Computed properties of Sr6SnPbO2 (Fm-3m)

Sr6SnPbO2 was modelled from Ca3PbO (Pm-3m) by replacing 50% of the Pb by Sn in an ordered pattern, then replacing Ca by Sr.

Method
PBE: plane-wave DFT (VASP), gave the structure
SevenNet-0: machine-learned potential, relaxed for itself

Computing times, on virtual CPUs of a shared server
Method | k-points | One run
PBE (VASP) | 5×5×5 | 3.3 min on 1 CPU
r2SCAN (VASP) | 5×5×5 | 7.5 min on 2 CPUs
SevenNet-0 | n/a | under 1 s on 1 CPU
One run is the wall time to compute the 10-atom cell from scratch, at fixed geometry with those k-points, plus any analysis of its bands, orbitals and charges, which differs between methods.

Structure
Cubic, Fm-3m (No. 225), with a = 10.390 Å
O 8c (1/4, 1/4, 1/4)
Sr 24d (0, 1/4, 1/4)
Sn 4a (0, 0, 0)
Pb 4b (0, 0, 1/2)

Stability
At 0 K, local-orbital PBE in the program CP2K finds no imaginary vibration at the zone centre.

Properties
Property | PBE | SevenNet-0
Formation energy (eV/atom) | −1.488 | −1.520
Volume per atom (Å³) | 28.04 | 28.15
Bulk modulus (GPa) | 43 | 43
Shear modulus (GPa) | 35 | 20
Debye temperature from elasticity (K) | 278 | 215
Highest TO phonon at Γ (cm⁻¹) | n/a | 264

It has no band gap in PBE.